Relaxed structures: Ta4Al2CN

In Ta4Al2CN, every Al atom was replaced by Si or Ga. Each began in the structure of Ta4Al2CN, and the atoms and the lattice relaxed within its symmetry.

Ta4Al2CN (P-3m1), relaxed in LDA (VASP):
{"group": "P-3m1", "cell": {"a": 2.998, "c": 14.033}, "sites": [["Al", "2d", "1/3", "2/3", 0.751], ["C", "1a", 0, 0, 0], ["N", "1b", 0, 0, 0.5], ["Ta", "2d", "1/3", "2/3", 0.0903], ["Ta", "2d", "1/3", "2/3", 0.4053]]}

Ta4Al2CN (P-3m1), relaxed in TPSS (VASP):
{"group": "P-3m1", "cell": {"a": 3.022, "c": 14.223}, "sites": [["Al", "2d", "1/3", "2/3", 0.7515], ["C", "1a", 0, 0, 0], ["N", "1b", 0, 0, 0.5], ["Ta", "2d", "1/3", "2/3", 0.0904], ["Ta", "2d", "1/3", "2/3", 0.4043]]}

Ta4Si2CN (P-3m1), relaxed in PBEsol (our DFT code):
{"group": "P-3m1", "cell": {"a": 3.191, "c": 12.174}, "sites": [["C", "1a", 0, 0, 0], ["N", "1b", 0, 0, 0.5], ["Si", "2d", "1/3", "2/3", 0.7479], ["Ta", "2d", "1/3", "2/3", 0.0973], ["Ta", "2d", "1/3", "2/3", 0.4054]]}

Ta4Si2CN (P-3m1), relaxed in LDA (VASP):
{"group": "P-3m1", "cell": {"a": 3.182, "c": 12.107}, "sites": [["C", "1a", 0, 0, 0], ["N", "1b", 0, 0, 0.5], ["Si", "2d", "1/3", "2/3", 0.7478], ["Ta", "2d", "1/3", "2/3", 0.0974], ["Ta", "2d", "1/3", "2/3", 0.4055]]}

Ta4Si2CN (P-3m1), relaxed in TPSS (VASP):
{"group": "P-3m1", "cell": {"a": 3.214, "c": 12.211}, "sites": [["C", "1a", 0, 0, 0], ["N", "1b", 0, 0, 0.5], ["Si", "2d", "1/3", "2/3", 0.7481], ["Ta", "2d", "1/3", "2/3", 0.0979], ["Ta", "2d", "1/3", "2/3", 0.4041]]}

Ta4Ga2CN (P-3m1), relaxed in r2SCAN (our DFT code):
{"group": "P-3m1", "cell": {"a": 3.022, "c": 14.034}, "sites": [["C", "1a", 0, 0, 0], ["Ga", "2d", "1/3", "2/3", 0.7524], ["N", "1b", 0, 0, 0.5], ["Ta", "2d", "1/3", "2/3", 0.0908], ["Ta", "2d", "1/3", "2/3", 0.403]]}

Ta4Ga2CN (P-3m1), relaxed in PBEsol (our DFT code):
{"group": "P-3m1", "cell": {"a": 3.057, "c": 13.619}, "sites": [["C", "1a", 0, 0, 0], ["Ga", "2d", "1/3", "2/3", 0.7499], ["N", "1b", 0, 0, 0.5], ["Ta", "2d", "1/3", "2/3", 0.0913], ["Ta", "2d", "1/3", "2/3", 0.4078]]}

Ta4Ga2CN (P-3m1), relaxed in TPSS (VASP):
{"group": "P-3m1", "cell": {"a": 3.028, "c": 14.047}, "sites": [["C", "1a", 0, 0, 0], ["Ga", "2d", "1/3", "2/3", 0.7525], ["N", "1b", 0, 0, 0.5], ["Ta", "2d", "1/3", "2/3", 0.0911], ["Ta", "2d", "1/3", "2/3", 0.4028]]}

Ta4Ga2CN (P-3m1), held on the lattice of Ta4Al2CN, relaxed in r2SCAN (our DFT code):
{"group": "P-3m1", "cell": {"a": 3.015, "c": 14.219}, "sites": [["C", "1a", 0, 0, 0], ["Ga", "2d", "1/3", "2/3", 0.7525], ["N", "1b", 0, 0, 0.5], ["Ta", "2d", "1/3", "2/3", 0.0904], ["Ta", "2d", "1/3", "2/3", 0.4032]]}

Ta4Ga2CN (P-3m1), held on the lattice of Ta4Al2CN, relaxed in PBEsol (our DFT code):
{"group": "P-3m1", "cell": {"a": 3.01, "c": 14.115}, "sites": [["C", "1a", 0, 0, 0], ["Ga", "2d", "1/3", "2/3", 0.7521], ["N", "1b", 0, 0, 0.5], ["Ta", "2d", "1/3", "2/3", 0.0903], ["Ta", "2d", "1/3", "2/3", 0.4041]]}

Ta4Ga2CN (P-3m1), held on the lattice of Ta4Al2CN, relaxed in TPSS (VASP):
{"group": "P-3m1", "cell": {"a": 3.022, "c": 14.223}, "sites": [["C", "1a", 0, 0, 0], ["Ga", "2d", "1/3", "2/3", 0.7525], ["N", "1b", 0, 0, 0.5], ["Ta", "2d", "1/3", "2/3", 0.0907], ["Ta", "2d", "1/3", "2/3", 0.403]]}
